Relaxed structures from a DFT study of F on O's site in BeO (P63mc)

They can include metastable forms and reference structures, such as a clean host or a free molecule. Learned potentials proposed many of the starting structures, and made any amorphous part.

A periodic cell (Be52FO51, charge -3), relaxed in HSE06:
104
Lattice="6.7271 6.991 0 -2.6908 9.3213 0 4.0363 2.3303 8.741" pbc="T T T"
Be -0.006 6.199 0.008
Be 2.656 10.845 0
Be 5.32 10.916 0.005
Be 1.329 13.179 0.013
Be 4.023 13.22 0.014
Be 1.294 3.701 0.094
Be -0.525 11.095 0.292
F 5.954 8.822 1.225
O 5.356 6.256 1.635
O 5.223 11.017 1.58
Be 0.63 2.487 1.743
O 1.43 3.929 1.732
O 4.059 3.898 1.679
O -0.016 6.225 1.665
O 2.668 6.211 1.669
O 1.298 8.533 1.672
O 3.849 8.547 1.657
O -1.341 8.58 1.662
O 2.69 10.898 1.664
O 4.014 13.282 1.662
O 0.159 10.876 1.755
Be 5.19 7.777 2.14
Be 1.319 5.421 2.213
Be 4.021 5.448 2.175
Be -0.025 7.769 2.194
Be 2.61 7.755 2.19
Be 1.415 10.081 2.199
Be 4.047 10.146 2.154
Be 2.708 12.445 2.184
Be 5.363 12.427 2.181
Be 4.034 14.827 2.186
Be 2.742 3.113 2.269
Be -1.195 10.133 2.339
O 5.383 7.793 3.745
Be 6.902 8.636 3.666
O 4.049 5.457 3.831
O 2.69 7.771 3.847
O 4.057 10.106 3.83
O 2.709 12.435 3.842
O 5.379 12.443 3.846
O 4.049 14.781 3.839
O 2.727 3.109 3.895
O 1.348 5.454 3.856
O 0.013 7.742 3.855
O 1.406 10.082 3.865
O 6.738 10.143 4.031
O 5.537 16.999 3.972
Be 1.322 3.877 4.4
Be 4.053 3.898 4.384
Be 2.681 6.226 4.36
Be 5.415 6.268 4.355
Be 1.353 8.538 4.386
Be 4.077 8.565 4.359
Be 0.058 10.861 4.431
Be 2.728 10.865 4.369
Be 5.421 10.858 4.384
Be 4.053 13.215 4.376
Be 6.726 13.189 4.386
Be 5.41 15.512 4.434
O 4.044 3.898 6.005
O 2.666 6.243 5.979
O 5.392 6.227 5.989
O 1.336 8.545 6.029
O 4.042 8.544 6.011
O 9.441 8.534 6.047
O 2.694 10.856 6.003
O 5.35 10.88 6.049
O 8.08 10.897 6.044
O 4.036 13.208 6.012
O 6.724 13.205 6.027
O 5.389 15.502 6.062
O 6.732 8.517 6.195
Be 4.015 5.481 6.489
Be 6.715 10.053 6.535
Be 2.701 12.414 6.522
Be 2.669 3.104 6.566
Be 2.694 7.781 6.55
Be 5.417 7.772 6.596
Be 8.043 7.769 6.575
Be 1.347 10.1 6.57
Be 4.043 10.094 6.568
Be 5.376 12.413 6.618
Be 8.065 12.424 6.565
Be 4.033 14.747 6.582
Be 6.723 14.742 6.586
O 3.926 5.548 8.05
O 9.301 10.027 8.124
O 2.661 12.346 8.099
O 6.738 5.445 8.197
O 8.068 7.723 8.248
O 2.66 7.814 8.181
O 5.34 7.751 8.247
O 4.015 10.087 8.215
O 6.684 10.076 8.225
O 5.458 12.372 8.192
O 8.051 12.425 8.192
O 6.729 14.752 8.226
O 8.058 17.087 8.211
Be 4.243 4.093 8.688
Be 6.689 8.517 8.722
Be 9.386 8.562 8.706
Be 2.681 10.885 8.738
Be 5.369 10.896 8.731
Be 8.027 10.851 8.706

A periodic cell (Be52FO51, charge +1), relaxed in DD-RSH-CAM:
104
Lattice="6.7271 6.991 0 -2.6908 9.3213 0 4.0363 2.3303 8.741" pbc="T T T"
O 2.692 6.216 1.649
F 6.717 8.544 1.644
O 1.338 3.883 1.654
O 4.031 3.878 1.651
O 0.001 6.212 1.651
O 5.377 6.221 1.654
O -1.341 8.549 1.655
O 1.346 8.545 1.652
O 4.04 8.542 1.652
O -0.002 10.867 1.656
O 2.701 10.874 1.652
O 5.389 10.879 1.654
O 4.033 13.215 1.652
Be 2.696 3.107 2.192
Be 4.022 5.419 2.186
Be 1.354 5.457 2.188
Be 5.24 7.688 2.238
Be 0.016 7.75 2.19
Be 2.674 7.765 2.188
Be -1.195 10.01 2.243
Be 1.374 10.095 2.188
Be 4.035 10.103 2.194
Be 6.726 10.267 2.241
Be 2.691 12.429 2.185
Be 5.371 12.453 2.188
Be 4.034 14.756 2.193
O 2.693 3.108 3.837
O 1.346 5.438 3.834
O 4.039 5.438 3.834
O 0 7.767 3.835
O 2.691 7.77 3.835
O 5.382 7.768 3.822
O 8.076 7.766 3.823
O 1.346 10.098 3.834
O 4.036 10.1 3.837
O 6.728 10.1 3.823
O 2.692 12.428 3.835
O 5.381 12.428 3.834
O 4.038 14.759 3.836
Be 1.357 3.893 4.378
Be 4.042 3.885 4.366
Be 2.691 6.217 4.369
Be 5.385 6.202 4.377
Be 1.344 8.545 4.375
Be 6.728 8.545 4.374
Be 4.025 8.553 4.381
Be 0.013 10.881 4.379
Be 2.689 10.877 4.372
Be 5.369 10.883 4.383
Be 4.036 13.204 4.372
Be 6.727 13.205 4.375
Be 5.382 15.521 4.383
O 4.037 3.885 6.026
O 2.689 6.216 6.018
O 5.383 6.216 6.018
O 1.347 8.545 6.022
O 4.038 8.546 6.02
O 6.728 8.546 6.009
O 9.417 8.545 6.019
O 2.692 10.873 6.021
O 5.381 10.874 6.021
O 8.071 10.875 6.017
O 4.039 13.205 6.021
O 6.728 13.207 6.022
O 5.381 15.537 6.021
Be 2.68 3.103 6.531
Be 4.035 5.451 6.529
Be 2.703 12.421 6.529
Be 2.69 7.77 6.555
Be 5.382 7.77 6.553
Be 8.071 7.766 6.553
Be 1.347 10.095 6.553
Be 4.037 10.097 6.557
Be 6.725 10.099 6.554
Be 5.386 12.429 6.555
Be 8.07 12.432 6.553
Be 4.039 14.758 6.554
Be 6.729 14.759 6.557
O 4.038 5.432 8.202
O 6.726 5.436 8.208
O 2.691 7.766 8.209
O 5.384 7.765 8.204
O 8.075 7.769 8.204
O 4.034 10.099 8.21
O 6.729 10.1 8.205
O 9.424 10.101 8.203
O 2.686 12.432 8.204
O 5.38 12.431 8.209
O 8.075 12.428 8.209
O 6.727 14.76 8.208
O 8.073 17.093 8.209
Be 4.036 3.885 8.54
Be 5.39 6.22 8.731
Be 4.038 8.543 8.735
Be 6.729 8.546 8.734
Be 9.417 8.536 8.731
Be 2.692 10.868 8.732
Be 5.381 10.876 8.736
Be 8.064 10.879 8.73
Be 4.044 13.209 8.732
Be 6.727 13.209 8.737
Be 9.412 13.211 8.731
Be 5.383 15.535 8.737
Be 8.071 15.535 8.737

A periodic cell (Be52FO51, net moment 1 μB), relaxed in DD-RSH-CAM:
104
Lattice="6.7271 6.991 0 -2.6908 9.3213 0 4.0363 2.3303 8.741" pbc="T T T"
Be 2.695 6.219 0.002
Be 5.387 6.228 0.018
Be 4.045 8.545 0.015
Be 2.707 10.876 0.006
Be 1.353 13.211 0.001
Be 4.038 13.213 0.005
F 0.443 1.75 1.335
O -1.341 8.561 1.637
O 5.396 10.883 1.639
O 1.36 3.92 1.661
O 4.043 3.882 1.651
O 0 6.223 1.651
O 2.687 6.218 1.658
O 5.353 6.211 1.671
O 1.334 8.545 1.651
O 3.979 8.53 1.665
O 0.071 10.868 1.654
O 2.721 10.876 1.657
O 4.039 13.222 1.655
Be 2.707 3.111 2.183
Be 1.35 5.45 2.188
Be 4.023 5.424 2.191
Be 0 7.766 2.182
Be 2.656 7.765 2.192
Be -1.237 10.063 2.198
Be 1.385 10.098 2.188
Be 4.063 10.075 2.194
Be 6.719 10.158 2.214
Be 2.702 12.43 2.185
Be 5.381 12.444 2.18
Be 4.022 14.789 2.192
Be 5.236 7.726 2.33
O 2.692 3.104 3.836
O 1.342 5.443 3.839
O 4.02 5.422 3.845
O -0.009 7.769 3.836
O 2.665 7.767 3.846
O 8.086 7.767 3.822
O 1.353 10.096 3.839
O 4.039 10.092 3.847
O 6.736 10.122 3.843
O 2.694 12.427 3.837
O 5.382 12.43 3.831
O 4.03 14.764 3.841
O 5.285 7.715 3.942
Be 6.684 8.53 4.296
Be 1.352 3.891 4.377
Be 4.034 3.877 4.365
Be 2.679 6.216 4.374
Be 5.36 6.187 4.406
Be 1.334 8.545 4.375
Be 3.996 8.542 4.416
Be 0.008 10.878 4.372
Be 2.696 10.87 4.367
Be 5.379 10.877 4.377
Be 4.042 13.209 4.361
Be 6.726 13.206 4.371
Be 5.376 15.534 4.373
O 4.042 3.883 6.019
O 2.688 6.222 6.019
O 5.387 6.202 6.036
O 1.337 8.549 6.027
O 6.726 8.544 6.007
O 9.418 8.548 6.02
O 2.694 10.87 6.011
O 5.384 10.876 6.024
O 8.08 10.876 6.025
O 4.052 13.207 6.006
O 6.731 13.208 6.023
O 5.381 15.539 6.022
O 4.02 8.55 6.05
Be 2.692 3.106 6.544
Be 4.037 5.456 6.532
Be 5.387 7.771 6.548
Be 6.731 10.09 6.547
Be 2.719 12.418 6.515
Be 2.681 7.774 6.566
Be 8.066 7.774 6.551
Be 1.344 10.102 6.555
Be 4.038 10.099 6.559
Be 5.393 12.429 6.553
Be 8.076 12.43 6.556
Be 4.041 14.756 6.559
Be 6.726 14.762 6.56
O 2.736 12.414 8.138
O 6.734 5.437 8.212
O 4.042 5.468 8.157
O 2.689 7.774 8.212
O 5.388 7.776 8.206
O 8.078 7.777 8.209
O 4.045 10.1 8.206
O 6.739 10.097 8.203
O 9.447 10.113 8.209
O 5.404 12.427 8.203
O 8.083 12.427 8.209
O 6.732 14.762 8.211
O 8.075 17.098 8.211
Be 4.097 3.908 8.545
Be 5.391 6.231 8.739
Be 4.041 8.549 8.739
Be 2.701 10.876 8.719
Be 5.393 10.874 8.739
Be 4.069 13.203 8.731
Be 9.421 13.211 8.728

A periodic cell (Be52FO51, charge -1), relaxed in DD-RSH-CAM:
104
Lattice="6.7271 6.991 0 -2.6908 9.3213 0 4.0363 2.3303 8.741" pbc="T T T"
Be 1.338 3.894 0.01
Be 0.005 6.216 0.015
Be 2.698 6.218 0.004
Be 5.393 6.228 0.028
Be 1.361 8.548 0.018
Be 4.058 8.547 0.025
Be 0.011 10.868 0.004
Be 2.702 10.875 0.017
Be 1.348 13.208 0.021
Be 4.036 13.214 0.016
F 0.475 1.807 1.047
O -1.353 8.566 1.635
O 5.398 10.864 1.637
O 1.354 3.906 1.674
O 4.042 3.877 1.668
O -0.006 6.223 1.666
O 2.691 6.221 1.672
O 5.372 6.223 1.677
O 1.34 8.549 1.667
O 4.035 8.537 1.673
O 0.038 10.868 1.666
O 2.716 10.871 1.665
O 4.04 13.215 1.664
Be 2.684 3.099 2.19
Be 1.345 5.433 2.196
Be 4.032 5.436 2.194
Be -0.01 7.781 2.192
Be 2.687 7.771 2.196
Be 6.695 10.042 2.233
Be -1.406 10.102 2.222
Be 1.352 10.104 2.197
Be 4.07 10.075 2.2
Be 2.699 12.427 2.19
Be 5.389 12.424 2.189
Be 4.029 14.795 2.194
Be 5.357 7.764 2.354
O 2.689 3.1 3.85
O 1.343 5.448 3.847
O 4.021 5.416 3.849
O -0.007 7.764 3.846
O 2.661 7.775 3.849
Be 6.667 8.515 3.784
O 1.356 10.096 3.846
O 2.696 12.425 3.84
O 5.38 12.433 3.838
O 4.035 14.766 3.844
O 8.136 7.734 3.88
O 4.046 10.091 3.854
O 6.731 10.173 3.889
O 5.247 7.695 3.963
Be 1.34 3.888 4.391
Be 4.028 3.874 4.361
Be 2.676 6.222 4.364
Be 5.366 6.193 4.413
Be 1.331 8.546 4.379
Be 4.001 8.537 4.429
Be -0.002 10.867 4.391
Be 2.7 10.86 4.361
Be 5.39 10.875 4.401
Be 4.049 13.214 4.359
Be 6.726 13.206 4.375
Be 5.381 15.544 4.402
O 4.043 3.883 6.015
O 2.677 6.234 6.002
O 5.397 6.204 6.034
O 1.335 8.549 6.036
O 9.424 8.548 6.038
O 2.697 10.854 5.997
O 5.38 10.879 6.049
O 8.081 10.883 6.037
O 4.06 13.209 5.998
O 6.732 13.205 6.032
O 4.019 8.552 6.065
O 5.384 15.532 6.051
O 6.728 8.548 6.184
Be 2.678 3.099 6.537
Be 4.035 5.485 6.496
Be 2.737 12.401 6.479
Be 2.684 7.778 6.57
Be 5.415 7.787 6.569
Be 8.042 7.788 6.573
Be 1.341 10.102 6.559
Be 4.044 10.095 6.571
Be 6.733 10.065 6.573
Be 5.393 12.425 6.564
Be 8.076 12.427 6.561
Be 4.04 14.759 6.566
Be 6.722 14.762 6.571
O 4.023 5.514 8.081
O 2.766 12.379 8.065
O 6.726 5.433 8.218
O 2.68 7.782 8.219
O 5.375 7.77 8.25
O 4.05 10.095 8.221
O 9.443 10.108 8.185
O 5.401 12.432 8.216
O 8.081 12.433 8.214
O 6.732 14.759 8.223
O 8.079 17.094 8.212
O 8.095 7.765 8.253
O 6.743 10.118 8.252
Be 4.107 3.918 8.389
Be 2.704 10.879 8.717
Be 9.425 13.212 8.721

A periodic cell (Be52FO51, charge -2, net moment 1 μB), relaxed in DD-RSH-CAM:
104
Lattice="6.7271 6.991 0 -2.6908 9.3213 0 4.0363 2.3303 8.741" pbc="T T T"
Be 1.34 3.88 0.023
Be 0.01 6.212 0.013
Be 5.375 6.203 0.011
Be 1.377 8.548 0.009
Be 4.07 8.539 0.034
Be 0.038 10.867 0.029
Be 2.72 10.873 0.025
Be 1.346 13.206 0.015
Be 4.038 13.224 0.032
F 0.587 1.74 1.06
O 5.281 6.156 1.605
O -1.301 8.53 1.586
O 1.367 8.543 1.65
O 0.168 10.923 1.611
O 5.404 10.898 1.638
O 1.347 3.899 1.675
O 4.037 3.881 1.657
O 0.003 6.227 1.659
O 2.67 6.211 1.661
O 4.042 8.527 1.654
O 2.757 10.87 1.662
O 4.041 13.222 1.659
Be 2.694 3.071 2.17
Be 1.338 5.426 2.191
Be 4.013 5.42 2.174
Be 0.003 7.797 2.171
Be 2.711 7.771 2.18
Be 1.368 10.118 2.174
Be 4.106 10.055 2.198
Be 2.713 12.438 2.175
Be 5.376 12.456 2.18
Be 3.997 14.958 2.213
Be 7.626 7.642 2.277
Be 6.65 10.056 2.295
Be 5.496 7.753 2.389
O 2.691 3.109 3.849
O 4.014 5.42 3.848
O -0.011 7.775 3.838
O 2.658 7.781 3.846
Be 6.63 8.552 3.801
O 1.36 10.1 3.841
O 2.697 12.428 3.837
O 5.377 12.448 3.839
O 1.351 5.465 3.851
O 8.116 7.761 3.88
O 4.051 10.1 3.86
O 6.74 10.225 3.94
O 4.025 14.761 3.871
O 5.226 7.706 3.996
Be 2.699 10.864 4.347
Be 1.355 3.907 4.399
Be 4.03 3.877 4.351
Be 2.683 6.232 4.362
Be 5.363 6.201 4.415
Be 3.992 8.549 4.426
Be 1.326 8.555 4.364
Be -0.011 10.873 4.356
Be 5.389 10.897 4.41
Be 4.046 13.223 4.352
Be 6.726 13.219 4.367
Be 5.368 15.563 4.391
O 4.048 3.883 6.008
O 2.684 6.233 6.009
O 5.391 6.2 6.043
O 1.336 8.549 6.028
O 9.426 8.552 6.025
O 2.697 10.852 5.985
O 8.099 10.891 6.048
O 4.067 13.208 5.994
O 6.739 13.21 6.028
O 5.383 15.53 6.043
O 4.01 8.555 6.068
O 5.377 10.888 6.052
O 6.721 8.554 6.171
Be 2.693 3.098 6.542
Be 4.038 5.473 6.512
Be 1.34 10.104 6.549
Be 2.744 12.4 6.47
Be 2.683 7.78 6.572
Be 5.411 7.785 6.562
Be 8.039 7.788 6.552
Be 4.045 10.096 6.565
Be 6.738 10.071 6.563
Be 5.399 12.43 6.567
Be 8.082 12.43 6.569
Be 4.04 14.758 6.565
Be 6.724 14.766 6.568
O 2.786 12.36 8.04
O 4.026 5.486 8.106
O 6.728 5.435 8.207
O 2.685 7.781 8.216
O 5.374 7.76 8.239
O 8.079 7.756 8.212
O 4.069 10.084 8.202
O 6.755 10.109 8.235
O 9.461 10.101 8.191
O 5.426 12.428 8.202
O 8.098 12.433 8.213
O 6.735 14.758 8.218
O 8.084 17.09 8.192
Be 4.139 3.888 8.422
Be 6.732 8.542 8.738
Be 2.724 10.869 8.707
Be 9.434 13.214 8.736

A periodic cell (Be52FO51, charge -3), relaxed in DD-RSH-CAM:
104
Lattice="6.7271 6.991 0 -2.6908 9.3213 0 4.0363 2.3303 8.741" pbc="T T T"
Be -0.011 6.205 0.007
Be 1.335 13.179 0.014
Be 4.022 13.219 0.01
Be 1.306 3.715 0.091
Be -0.506 11.104 0.289
F 5.969 8.771 1.174
O 5.357 6.252 1.634
O 5.23 10.999 1.574
Be 0.626 2.514 1.745
O 1.44 3.942 1.732
O 4.061 3.896 1.683
O -0.018 6.22 1.665
O 2.674 6.213 1.671
O 1.305 8.537 1.671
O 3.86 8.546 1.658
O -1.339 8.578 1.663
O 2.689 10.898 1.66
O 4.018 13.276 1.659
O 0.16 10.881 1.757
Be 5.199 7.778 2.128
Be 4.044 10.144 2.149
Be 1.327 5.428 2.217
Be 4.026 5.449 2.178
Be -0.019 7.768 2.191
Be 2.617 7.759 2.188
Be 1.413 10.085 2.198
Be 2.71 12.445 2.184
Be 5.364 12.413 2.178
Be 4.037 14.821 2.184
Be 2.747 3.12 2.275
Be -1.188 10.137 2.343
O 5.38 7.793 3.739
Be 6.896 8.648 3.667
O 4.048 5.456 3.834
O 2.69 7.772 3.847
O 4.056 10.103 3.83
O 2.708 12.436 3.843
O 5.379 12.441 3.848
O 4.047 14.78 3.839
O 2.728 3.109 3.896
O 1.347 5.456 3.86
O 0.013 7.745 3.854
O 1.407 10.083 3.866
O 5.536 17.002 3.966
O 6.736 10.146 4.051
Be 1.318 3.878 4.407
Be 4.051 3.897 4.39
Be 2.68 6.228 4.361
Be 5.414 6.269 4.355
Be 1.355 8.539 4.386
Be 4.076 8.564 4.361
Be 0.055 10.858 4.433
Be 2.728 10.865 4.37
Be 5.418 10.855 4.392
Be 4.053 13.213 4.377
Be 6.725 13.192 4.386
Be 5.411 15.517 4.431
O 4.04 3.896 6.007
O 2.667 6.241 5.979
O 5.391 6.229 5.99
O 1.338 8.545 6.031
O 4.041 8.545 6.016
O 9.441 8.53 6.043
O 2.692 10.86 6.005
O 8.076 10.9 6.043
O 4.037 13.208 6.015
O 6.723 13.205 6.027
O 5.346 10.88 6.052
O 5.387 15.502 6.061
O 6.732 8.517 6.217
Be 4.014 5.48 6.49
Be 2.694 7.78 6.55
Be 6.71 10.053 6.542
Be 2.696 12.418 6.525
Be 2.655 3.098 6.569
Be 5.416 7.774 6.602
Be 8.041 7.768 6.581
Be 1.344 10.101 6.569
Be 4.04 10.097 6.568
Be 5.378 12.409 6.621
Be 8.064 12.423 6.566
Be 4.033 14.747 6.578
Be 6.722 14.742 6.58
O 3.932 5.551 8.048
O 9.25 9.995 8.107
O 2.658 12.355 8.104
O 6.744 5.451 8.196
O 2.659 7.812 8.182
O 4.007 10.093 8.214
O 6.671 10.077 8.231
O 5.464 12.374 8.192
O 8.056 12.423 8.191
O 6.73 14.749 8.221
O 8.055 17.084 8.21
O 8.061 7.711 8.252
O 5.335 7.754 8.254
Be 4.28 4.12 8.698
Be 6.685 8.519 8.722
Be 9.374 8.553 8.702
Be 8.021 10.842 8.699
Be 2.674 10.889 8.737
Be 5.366 10.898 8.727
Be 6.698 13.171 8.735
Be 9.358 13.24 8.74

A periodic cell (Be52FO51, charge -3), relaxed in r2SCAN:
104
Lattice="6.7271 6.991 0 -2.6908 9.3213 0 4.0363 2.3303 8.741" pbc="T T T"
Be -0.002 6.192 0.008
Be 2.65 10.844 0.003
Be 5.324 10.912 0.011
Be 1.33 13.184 0.014
Be 4.025 13.217 0.017
Be 1.289 3.695 0.096
Be -0.528 11.089 0.29
F 5.942 8.837 1.22
O 5.36 6.261 1.636
O 5.236 11.01 1.584
Be 0.628 2.479 1.743
O 1.424 3.931 1.736
O 4.063 3.898 1.681
O -0.017 6.224 1.664
O 2.669 6.209 1.668
O 1.298 8.534 1.671
O 3.848 8.545 1.662
O -1.339 8.579 1.662
O 2.693 10.896 1.665
O 4.021 13.282 1.665
O 0.165 10.877 1.753
Be 5.196 7.781 2.145
Be 1.317 5.421 2.216
Be 4.023 5.449 2.174
Be -0.024 7.768 2.194
Be 2.608 7.754 2.191
Be 1.415 10.082 2.198
Be 4.054 10.146 2.155
Be 2.712 12.444 2.184
Be 5.369 12.419 2.187
Be 4.037 14.827 2.187
Be 2.742 3.115 2.267
Be -1.207 10.141 2.324
Be 6.897 8.638 3.657
O 4.048 5.457 3.831
O 2.69 7.774 3.848
O 5.38 7.793 3.751
O 4.056 10.103 3.83
O 2.708 12.436 3.842
O 4.049 14.781 3.841
O 2.727 3.109 3.894
O 1.35 5.454 3.861
O 0.013 7.747 3.856
O 1.403 10.084 3.866
O 5.38 12.445 3.851
O 6.735 10.144 4.026
O 5.533 16.997 3.964
Be 1.32 3.874 4.396
Be 4.053 3.899 4.382
Be 2.681 6.229 4.359
Be 5.415 6.269 4.356
Be 1.353 8.541 4.388
Be 4.077 8.566 4.364
Be 0.051 10.86 4.429
Be 2.728 10.864 4.365
Be 5.42 10.857 4.38
Be 4.053 13.216 4.376
Be 6.727 13.193 4.386
Be 5.409 15.516 4.437
O 4.043 3.897 6.002
O 2.662 6.239 5.978
O 5.391 6.226 5.988
O 1.336 8.545 6.032
O 4.041 8.542 6.015
O 9.446 8.536 6.047
O 2.694 10.853 5.999
O 5.349 10.883 6.047
O 8.082 10.898 6.042
O 4.036 13.209 6.011
O 6.72 13.206 6.027
O 5.387 15.503 6.066
O 6.731 8.519 6.179
Be 4.014 5.481 6.487
Be 6.714 10.053 6.529
Be 2.701 12.412 6.518
Be 2.67 3.106 6.568
Be 2.694 7.778 6.551
Be 5.42 7.772 6.592
Be 8.041 7.774 6.568
Be 1.348 10.1 6.574
Be 4.045 10.095 6.568
Be 5.372 12.414 6.625
Be 8.06 12.424 6.569
Be 4.031 14.746 6.585
Be 6.722 14.743 6.587
O 3.922 5.544 8.046
O 9.305 10.032 8.128
O 2.665 12.338 8.091
O 6.741 5.446 8.199
O 5.342 7.741 8.244
O 8.071 7.729 8.246
O 2.662 7.81 8.183
O 4.017 10.08 8.215
O 6.686 10.077 8.224
O 5.445 12.378 8.199
O 8.051 12.43 8.195
O 6.729 14.751 8.228
O 8.061 17.083 8.217
Be 4.244 4.085 8.689
Be 6.687 8.516 8.72
Be 9.392 8.565 8.707
Be 2.685 10.883 8.738
Be 5.367 10.898 8.73
Be 8.028 10.856 8.709

A periodic cell (Be52FO51, charge -3), relaxed in r2SCAN:
104
Lattice="6.7271 6.991 0 -2.6908 9.3213 0 4.0363 2.3303 8.741" pbc="T T T"
Be -0.005 6.196 0.01
Be 2.65 10.845 0.004
Be 5.326 10.905 0.008
Be 1.331 13.182 0.013
Be 4.024 13.217 0.014
Be 1.297 3.71 0.093
Be -0.505 11.092 0.289
F 5.952 8.802 1.184
O 5.36 6.252 1.635
O 5.252 10.998 1.589
O 1.43 3.937 1.736
O 4.064 3.899 1.679
O -0.016 6.227 1.666
O 2.671 6.212 1.672
O 1.299 8.536 1.673
O 3.852 8.547 1.664
O -1.345 8.583 1.66
O 2.698 10.896 1.667
O 4.022 13.274 1.662
Be 0.619 2.501 1.751
O 0.165 10.882 1.756
Be 5.199 7.774 2.14
Be 1.319 5.426 2.217
Be 4.024 5.449 2.177
Be -0.027 7.774 2.194
Be 2.611 7.757 2.193
Be 1.416 10.083 2.201
Be 4.058 10.143 2.157
Be 2.712 12.444 2.186
Be 5.374 12.416 2.187
Be 4.037 14.821 2.185
Be 2.746 3.12 2.271
Be -1.207 10.144 2.325
O 5.383 7.794 3.749
Be 6.892 8.641 3.661
O 4.048 5.459 3.834
O 4.057 10.104 3.831
O 2.708 12.435 3.843
O 5.381 12.445 3.85
O 4.049 14.78 3.838
O 2.726 3.11 3.895
O 1.348 5.458 3.86
O 0.012 7.746 3.854
O 2.692 7.774 3.85
O 1.406 10.082 3.866
O 6.734 10.148 4.027
O 5.53 17 3.963
Be 1.32 3.879 4.396
Be 4.052 3.899 4.384
Be 2.681 6.229 4.362
Be 5.417 6.27 4.355
Be 1.353 8.54 4.388
Be 4.079 8.566 4.363
Be 0.052 10.859 4.427
Be 2.729 10.865 4.369
Be 5.418 10.859 4.383
Be 4.053 13.215 4.375
Be 6.726 13.194 4.389
Be 5.408 15.515 4.433
O 4.041 3.896 6.002
O 2.665 6.241 5.98
O 5.391 6.226 5.987
O 1.338 8.544 6.032
O 4.041 8.542 6.016
O 9.442 8.531 6.04
O 2.693 10.856 6.003
O 8.077 10.9 6.038
O 4.034 13.209 6.012
O 6.72 13.205 6.031
O 5.348 10.883 6.05
O 5.386 15.502 6.063
O 6.73 8.52 6.186
Be 4.015 5.478 6.488
Be 6.712 10.054 6.529
Be 2.697 12.415 6.521
Be 2.663 3.102 6.564
Be 2.694 7.777 6.554
Be 5.417 7.771 6.591
Be 8.041 7.771 6.568
Be 1.345 10.1 6.57
Be 4.042 10.095 6.568
Be 5.369 12.416 6.624
Be 8.063 12.423 6.568
Be 4.031 14.746 6.581
Be 6.722 14.743 6.585
O 3.929 5.544 8.047
O 9.274 10.009 8.111
O 2.662 12.344 8.099
O 6.744 5.447 8.197
O 5.342 7.745 8.247
O 8.064 7.722 8.246
O 2.661 7.808 8.187
O 4.012 10.084 8.215
O 6.676 10.078 8.225
O 5.441 12.38 8.202
O 8.048 12.425 8.196
O 6.729 14.751 8.226
O 8.058 17.084 8.213
Be 4.276 4.104 8.698
Be 6.686 8.518 8.724
Be 9.384 8.559 8.704
Be 8.028 10.847 8.706
Be 2.679 10.884 8.738
Be 5.363 10.898 8.733

A periodic cell (Be52FO51, atomic moments summing to 0.5 μB), relaxed in r2SCAN:
104
Lattice="6.7271 6.991 0 -2.6908 9.3213 0 4.0363 2.3303 8.741" pbc="T T T"
Be 1.334 8.546 0.002
Be -1.356 8.563 0.025
Be -0.01 10.874 0.019
Be 2.687 10.877 0.005
Be 5.374 10.891 0
Be 1.337 13.203 0.004
Be 4.033 13.214 0.011
F 6.296 8.729 1.334
O 1.337 3.884 1.634
O 2.681 6.211 1.646
O 5.367 6.228 1.637
O 4.026 3.884 1.655
O -0.002 6.22 1.651
O 1.334 8.542 1.655
O 3.967 8.538 1.652
O -1.333 8.559 1.675
O 0.052 10.863 1.663
O 2.702 10.882 1.653
O 5.377 10.909 1.66
O 4.03 13.229 1.66
Be 2.674 3.083 2.194
Be 1.34 5.44 2.178
Be 4.021 5.429 2.179
Be 5.271 7.73 2.196
Be 0 7.765 2.195
Be 2.657 7.763 2.189
Be 1.376 10.094 2.192
Be 4.034 10.107 2.184
Be 6.75 10.138 2.216
Be 2.688 12.437 2.186
Be 5.373 12.446 2.19
Be 4.042 14.792 2.196
Be -1.227 10.083 2.333
O 2.694 3.1 3.848
O 1.348 5.432 3.828
O 4.038 5.439 3.832
O 0.014 7.747 3.849
O 2.688 7.767 3.84
O 5.373 7.77 3.815
O 1.374 10.093 3.844
O 4.041 10.1 3.836
O 6.719 10.12 3.842
O 2.693 12.431 3.839
O 5.379 12.436 3.843
O 4.043 14.763 3.845
O 8.169 7.709 3.949
Be 6.775 8.528 4.286
Be 1.347 3.885 4.368
Be 4.037 3.885 4.363
Be 2.688 6.217 4.363
Be 5.39 6.216 4.365
Be 1.348 8.542 4.381
Be 4.033 8.552 4.374
Be 0.044 10.866 4.407
Be 2.701 10.875 4.373
Be 5.376 10.882 4.378
Be 4.035 13.21 4.372
Be 6.732 13.196 4.376
Be 5.406 15.501 4.415
O 4.033 3.89 6.018
O 2.682 6.221 6.01
O 5.388 6.224 6.006
O 1.344 8.547 6.032
O 4.034 8.549 6.021
O 6.731 8.544 5.999
O 9.433 8.541 6.035
O 2.693 10.879 6.026
O 5.374 10.877 6.025
O 8.062 10.879 6.007
O 4.032 13.206 6.026
O 6.727 13.201 6.028
O 5.382 15.514 6.051
Be 2.667 3.099 6.518
Be 4.034 5.466 6.515
Be 5.391 7.779 6.54
Be 8.068 7.764 6.544
Be 6.719 10.09 6.539
Be 2.693 12.428 6.543
Be 2.688 7.773 6.556
Be 1.351 10.1 6.569
Be 4.033 10.102 6.562
Be 5.379 12.428 6.562
Be 8.07 12.427 6.553
Be 4.033 14.755 6.564
Be 6.73 14.753 6.572
O 4.029 5.472 8.147
O 9.372 10.083 8.141
O 6.716 5.434 8.214
O 2.684 7.777 8.207
O 5.377 7.775 8.197
O 8.061 7.763 8.203
O 4.022 10.108 8.213
O 6.709 10.097 8.197
O 2.662 12.446 8.21
O 5.373 12.429 8.21
O 8.071 12.429 8.208
O 6.727 14.76 8.219
O 8.07 17.097 8.219
Be 3.978 3.908 8.527
Be 5.375 6.222 8.722
Be 6.718 8.545 8.733
Be 9.403 8.543 8.718
Be 4.03 8.552 8.74
Be 8.042 10.873 8.729
